Relaxed structures: MnFe6Ni7

The amount of Au in MnFe6Ni7 was varied, by putting it in place of one Ni atom (site 2 of 4) in cells of 28 and 14 atoms. In each cell the atoms and the lattice relaxed.

Au substituting for Ni (site 2 of 4) in MnFe6Ni7 (P4/mmm), 7.14% Au, spin-polarized, relaxed in PBEsol:
28
Lattice="-2.4803 2.4803 0 -2.4803 -2.4803 0 2.4803 0 25.0187" pbc="T T T"
Ni -1.24 -1.24 1.627
Ni -1.24 1.24 1.624
Fe -2.48 0 3.392
Fe 0 0 3.392
Au -1.24 -1.24 5.361
Ni -1.24 1.24 5.358
Fe -2.48 0 7.331
Fe 0 0 7.331
Ni -1.24 -1.24 9.078
Ni -1.24 1.24 9.08
Fe -2.48 0 10.84
Fe 0 0 10.84
Ni -1.24 -1.24 12.599
Ni -1.24 1.24 12.599
Fe -2.48 0 14.356
Fe 0 0 14.356
Ni -1.24 -1.24 16.114
Ni -1.24 1.24 16.113
Fe -2.48 0 17.872
Fe 0 0 17.872
Ni -1.24 -1.24 19.63
Ni -1.24 1.24 19.629
Fe -2.48 0 21.385
Fe 0 0 21.385
Ni -1.24 -1.24 23.16
Ni -1.24 1.24 23.16
Mn -2.48 0 24.899
Mn 0 0 24.899

Au substituting for Ni (site 2 of 4) in MnFe6Ni7 (P4/mmm), 14.3% Au, spin-polarized, relaxed in PBEsol:
14
Lattice="2.5283 0 0 0 2.5283 0 0 0 24.9269" pbc="T T T"
Ni 1.264 1.264 1.521
Fe 0 0 3.234
Au 1.264 1.264 5.35
Fe 0 0 7.466
Ni 1.264 1.264 9.17
Fe 0 0 10.905
Ni 1.264 1.264 12.631
Fe 0 0 14.352
Ni 1.264 1.264 16.076
Fe 0 0 17.799
Ni 1.264 1.264 19.523
Fe 0 0 21.246
Ni 1.264 1.264 22.972
Mn 0 0 24.707
